Relaxed structures: MnAu5Cu2

One point defect at a time was put into MnAu5Cu2: Mn vacancy; Au-on-Cu antisite; Mn-on-Au antisite (site 2 of 3). The perfect cell has 32 atoms. Its lattice was held, and the atoms relaxed.

MnAu5Cu2 (Pbam), spin-polarized, relaxed in r2SCAN:
{"group": "Pbam", "cell": {"a": 5.62, "b": 11.256, "c": 4.003}, "sites": [["Au", "2c", 0, 0.5, 0], ["Au", "4g", 0.0292, 0.757, 0], ["Au", "4h", 0.2273, 0.1172, 0.5], ["Cu", "4h", 0.2284, 0.373, 0.5], ["Mn", "2a", 0, 0, 0]]}

MnAu5Cu2 (Pbam), spin-polarized, relaxed in PBEsol:
{"group": "Pbam", "cell": {"a": 5.563, "b": 11.156, "c": 3.945}, "sites": [["Au", "2c", 0, 0.5, 0], ["Au", "4g", 0.0256, 0.7564, 0], ["Au", "4h", 0.2285, 0.1174, 0.5], ["Cu", "4h", 0.2324, 0.3739, 0.5], ["Mn", "2a", 0, 0, 0]]}

A neutral Mn vacancy in MnAu5Cu2 (Pbam), 32-atom cell, spin-polarized, relaxed in r2SCAN:
{"group": "C2/m", "cell": {"a": 11.24, "b": 8.007, "c": 11.256, "beta": 90.0}, "sites": [["Au", "2c", 0, 0, 0.5], ["Au", "2d", 0, 0.5, 0.5], ["Au", "4i", 0.0167, 0.5, 0.7584], ["Au", "4i", 0.0202, 0, 0.7651], ["Au", "4i", 0.23, 0, 0.2551], ["Au", "4i", 0.2308, 0.5, 0.2556], ["Au", "4i", 0.2487, 0, 0.9976], ["Au", "8j", 0.1062, 0.2425, 0.1099], ["Au", "8j", 0.1372, 0.2493, 0.6187], ["Cu", "8j", 0.1117, 0.2489, 0.3716], ["Cu", "8j", 0.1416, 0.2527, 0.872], ["Mn", "2b", 0, 0.5, 0], ["Mn", "4i", 0.2495, 0.5, 0.5001]]}

A neutral Mn vacancy in MnAu5Cu2 (Pbam), 32-atom cell, spin-polarized, relaxed in PBEsol:
{"group": "C2/m", "cell": {"a": 11.127, "b": 7.89, "c": 11.156, "beta": 90.0}, "sites": [["Au", "2c", 0, 0, 0.5], ["Au", "2d", 0, 0.5, 0.5], ["Au", "4i", 0.0152, 0.5, 0.7579], ["Au", "4i", 0.0183, 0, 0.7632], ["Au", "4i", 0.2318, 0, 0.2547], ["Au", "4i", 0.2326, 0.5, 0.2552], ["Au", "4i", 0.2489, 0, 0.9977], ["Au", "8j", 0.1074, 0.2436, 0.111], ["Au", "8j", 0.1368, 0.2494, 0.6187], ["Cu", "8j", 0.1136, 0.2489, 0.3727], ["Cu", "8j", 0.1398, 0.2532, 0.8726], ["Mn", "2b", 0, 0.5, 0], ["Mn", "4i", 0.2495, 0.5, 0.5]]}

A neutral Au-on-Cu antisite in MnAu5Cu2 (Pbam), 32-atom cell, spin-polarized, relaxed in r2SCAN:
32
Lattice="-5.6198 0 -4.0033 5.6198 0 -4.0033 0 -11.2564 0" pbc="T T T"
Au 1.286 -9.98 -6.005
Cu -1.502 -9.839 -6.005
Au 1.311 -7.023 -6.005
Au -1.588 -6.9 -6.005
Cu -1.296 -4.178 -6.005
Au 1.496 -4.185 -6.005
Cu 1.523 -1.426 -6.005
Au -1.268 -1.327 -6.005
Au -2.921 -8.43 -4.062
Mn -0.008 -11.255 -4.003
Mn 5.612 -11.255 -4.004
Au -0.143 -8.54 -3.985
Au 5.477 -8.54 -4.021
Mn -2.847 -5.638 -3.966
Au -0.072 -5.555 -3.974
Mn 2.773 -5.638 -4.041
Au 5.548 -5.555 -4.033
Au -2.63 -2.904 -4.019
Au 2.99 -2.904 -3.988
Au -5.446 -2.703 -4.034
Au 0.174 -2.703 -3.972
Au -2.809 -0.029 -4.006
Au 2.811 -0.029 -4
Au 2.699 -8.43 -3.944
Au 1.278 -9.977 -2.002
Cu -1.525 -9.842 -2.002
Cu 1.283 -7.056 -2.002
Au -1.455 -6.994 -2.002
Au 1.545 -4.323 -2.002
Cu -1.313 -4.187 -2.002
Cu 1.541 -1.438 -2.002
Au -1.287 -1.318 -2.002

A neutral Au-on-Cu antisite in MnAu5Cu2 (Pbam), 32-atom cell, spin-polarized, relaxed in PBEsol:
32
Lattice="-5.5635 0 -3.9452 5.5635 0 -3.9452 0 -11.1564 0" pbc="T T T"
Au 1.28 -9.886 -5.918
Cu -1.467 -9.763 -5.918
Au 1.312 -6.959 -5.918
Au -1.554 -6.848 -5.918
Cu -1.3 -4.151 -5.918
Au 1.477 -4.16 -5.918
Cu 1.49 -1.405 -5.918
Au -1.26 -1.315 -5.918
Au 5.435 -8.46 -3.963
Au -2.88 -8.353 -4
Mn 2.754 -5.582 -3.971
Au 5.503 -5.515 -3.975
Au -2.626 -2.867 -3.959
Au -5.413 -2.689 -3.972
Au -0.128 -8.46 -3.927
Au 2.684 -8.353 -3.891
Mn -2.81 -5.582 -3.92
Au -0.061 -5.515 -3.915
Au 2.938 -2.867 -3.932
Au 0.15 -2.689 -3.919
Au -2.78 -0.024 -3.949
Mn -0.005 -0.001 -3.944
Au 2.784 -0.024 -3.941
Mn 5.558 -0.001 -3.946
Au 1.271 -9.882 -1.973
Cu -1.49 -9.765 -1.973
Cu 1.29 -6.982 -1.973
Au -1.444 -6.929 -1.973
Au 1.52 -4.276 -1.973
Cu -1.323 -4.162 -1.973
Cu 1.502 -1.414 -1.973
Au -1.28 -1.309 -1.973

A neutral Mn-on-Au antisite (site 2 of 3) in MnAu5Cu2 (Pbam), 32-atom cell, spin-polarized, relaxed in r2SCAN:
32
Lattice="-5.6198 0 -4.0033 5.6198 0 -4.0033 0 -11.2564 0" pbc="T T T"
Au -1.206 -1.37 -6.065
Au 1.302 -9.932 -5.997
Cu -1.5 -9.838 -6.002
Cu 1.27 -7.047 -6.008
Au -1.55 -6.938 -5.999
Au 1.488 -4.27 -6.014
Cu -1.33 -4.2 -5.963
Cu 1.541 -1.428 -6.033
Mn -5.585 -11.213 -4.003
Au -2.756 -11.249 -4.003
Au -0.156 -8.518 -4.003
Au 5.468 -8.492 -4.003
Au -2.967 -8.362 -4.003
Au 2.662 -8.38 -4.003
Mn -2.857 -5.61 -4.003
Au -0.008 -5.625 -4.003
Mn 2.785 -5.647 -4.003
Au 5.571 -5.572 -4.003
Au 3.022 -2.94 -4.003
Mn -5.484 -2.846 -4.003
Au -2.729 -2.832 -4.003
Au 0.155 -2.732 -4.003
Mn 0.017 -0.012 -4.003
Au 2.832 -0.026 -4.003
Au 1.302 -9.932 -2.009
Cu -1.5 -9.838 -2.005
Cu 1.27 -7.047 -1.999
Au -1.55 -6.938 -2.008
Au 1.488 -4.27 -1.993
Cu -1.33 -4.2 -2.044
Cu 1.541 -1.428 -1.974
Au -1.206 -1.37 -1.942

A neutral Mn-on-Au antisite (site 2 of 3) in MnAu5Cu2 (Pbam), 32-atom cell, spin-polarized, relaxed in PBEsol:
32
Lattice="-5.5635 0 -3.9452 5.5635 0 -3.9452 0 -11.1564 0" pbc="T T T"
Au -1.212 -1.357 -5.972
Cu 1.496 -1.415 -5.954
Cu -1.469 -9.765 -5.92
Au 1.29 -9.845 -5.914
Cu 1.282 -6.968 -5.921
Au -1.523 -6.878 -5.914
Cu -1.323 -4.165 -5.881
Au 1.47 -4.231 -5.93
Mn -5.538 -11.125 -3.945
Au -0.136 -8.433 -3.945
Au 5.431 -8.41 -3.945
Au -2.918 -8.296 -3.945
Au 2.652 -8.314 -3.945
Mn -2.827 -5.565 -3.945
Au -0.01 -5.566 -3.945
Mn 2.758 -5.6 -3.945
Au 5.515 -5.509 -3.945
Au 2.984 -2.914 -3.945
Mn -5.434 -2.8 -3.945
Au -2.705 -2.819 -3.945
Au 0.147 -2.705 -3.945
Au -2.737 0 -3.945
Mn 0.008 -0.009 -3.945
Au 2.789 -0.036 -3.945
Cu -1.469 -9.765 -1.971
Au 1.29 -9.845 -1.977
Cu 1.282 -6.968 -1.969
Au -1.523 -6.878 -1.977
Cu -1.323 -4.165 -2.009
Au 1.47 -4.231 -1.961
Au -1.212 -1.357 -1.919
Cu 1.496 -1.415 -1.937
